Relaxed structures: YRu3Si2

Biaxial strain was applied to YRu3Si2 in the (10-10) plane. Positive strain is tensile. Indices refer to the conventional cell of the ordered crystal (P6/mmm). The atoms and the rest of the lattice relaxed, so that the only stress is the imposed one.

YRu3Si2 (P6/mmm), unstable to distortion according to a learned potential, relaxed in PBEsol (VASP):
{"group": "P6/mmm", "cell": {"a": 5.482, "c": 3.622}, "sites": [["Ru", "3g", 0, 0.5, 0.5], ["Si", "2c", "1/3", "2/3", 0], ["Y", "1a", 0, 0, 0]]}

YRu3Si2 (P6/mmm), -3% biaxial strain in the (10-10) plane, relaxed in PBEsol (VASP):
{"group": "Cmmm", "cell": {"a": 5.318, "b": 9.797, "c": 3.514}, "sites": [["Ru", "2c", 0, 0.5, 0.5], ["Ru", "4f", 0.25, 0.25, 0.5], ["Si", "4i", 0, 0.3362, 0], ["Y", "2a", 0, 0, 0]]}

YRu3Si2 (P6/mmm), -1.5% biaxial strain in the (10-10) plane, relaxed in PBEsol (VASP):
{"group": "Cmmm", "cell": {"a": 5.4, "b": 9.64, "c": 3.568}, "sites": [["Ru", "2c", 0, 0.5, 0.5], ["Ru", "4f", 0.25, 0.25, 0.5], ["Si", "4i", 0, 0.3345, 0], ["Y", "2a", 0, 0, 0]]}

YRu3Si2 (P6/mmm), +1.5% biaxial strain in the (10-10) plane, relaxed in PBEsol (VASP):
{"group": "Cmmm", "cell": {"a": 5.564, "b": 9.366, "c": 3.677}, "sites": [["Ru", "2c", 0, 0.5, 0.5], ["Ru", "4f", 0.25, 0.25, 0.5], ["Si", "4i", 0, 0.3326, 0], ["Y", "2a", 0, 0, 0]]}

YRu3Si2 (P6/mmm), +3% biaxial strain in the (10-10) plane, relaxed in PBEsol (VASP):
{"group": "Cmmm", "cell": {"a": 5.647, "b": 9.248, "c": 3.731}, "sites": [["Ru", "2c", 0, 0.5, 0.5], ["Ru", "4f", 0.25, 0.25, 0.5], ["Si", "4i", 0, 0.3324, 0], ["Y", "2a", 0, 0, 0]]}

YRu3Si2 (P6/mmm), +3% biaxial strain in the (10-10) plane, other dimensions held, relaxed in PBEsol (VASP):
{"group": "Cmmm", "cell": {"a": 5.647, "b": 9.495, "c": 3.731}, "sites": [["Ru", "2c", 0, 0.5, 0.5], ["Ru", "4f", 0.25, 0.25, 0.5], ["Si", "4i", 0, 0.3327, 0], ["Y", "2a", 0, 0, 0]]}
